Crystal record: Pd2AuIn (P3m1)

This crystal was derived from Pd2CuIn (P3m1; itself made from Cu by substitution) by replacing Cu by Au.

PBE: plane-wave DFT (VASP), gave the structure
PET-OMat-S: machine-learned potential, relaxed for itself

Computing times, on virtual CPUs of a shared server
Method | k-points | One run
PBE (VASP) | 15×15×5 | 89 s on 1 CPU
MS2 (VASP) | 15×15×5 | 6 min on 2 CPUs
PET-OMat-S | n/a | under 1 s on 1 CPU
One run is the wall time to compute the 4-atom cell from scratch, at fixed geometry with those k-points, plus any analysis of its bands, orbitals and charges, which differs between methods.

The plasma energy is the unscreened one, from the bands' slopes on the Fermi surface, which was sampled on a fine grid of its own, and not on the k-mesh. It is not the plasmon's energy, which is shifted by transitions between bands. Among metals that have been measured, Drude fits to optical data mostly come within 10% of such values for simple and noble metals. They are up to about 40% lower for transition metals and their compounds, and lower still for strongly correlated ones. The mean over directions is a root mean square. Spin-orbit coupling can matter with Au: in tests on metals with 5d elements, it lowered the plasma energy by 5% typically and 17% at most. The product ρλ of resistivity and mean free path follows from the Fermi surface alone, which was sampled on a fine grid of its own, and not on the k-mesh. It assumes one mean free path λ for all electrons, and gives neither ρ nor λ by itself. The smaller it is, the less resistivity a thin film's or wire's surfaces add. As a guide to real films it is rough: among metals that have been measured, fits to resistivity against thickness match it for some, and are larger for most, at times tenfold. The mean over directions is a harmonic one, and can be far from the value in any one direction: here the values in the basal plane and along c differ by a factor of up to 1.6. Spin-orbit coupling can matter with Au: in tests on W and Pt, it raised ρλ by 10 to 25%.

The crystal is trigonal (P3m1). Its primitive cell in extended XYZ format, in Å:
4
Lattice="3.029 0 0 -1.5145 2.6232 0 0 0 8.9448" pbc="T T T"
Au 0 1.749 2.286
Pd 0 0 4.513
Pd 1.515 0.874 6.712
In 0 0 8.851

Formation energy (eV/atom): PBE gives −0.069, PET-OMat-S gives −0.088
Volume per atom (Å³): PBE gives 17.77, PET-OMat-S gives 17.81
Drude plasma energy (mean over directions), in eV: PBE gives 5.22
Resistivity times mean free path, ρλ (mean over directions), in 10⁻¹⁶ Ω m²: PBE gives 11.4

It has no band gap in PBE, and the states at the Fermi level are mainly Pd d. Local-orbital LDA in the program SIESTA disagrees on the volume per atom, giving 16.36 Å³.

At 0 K, PET-OMat-S finds no imaginary vibration in a supercell of 64 atoms.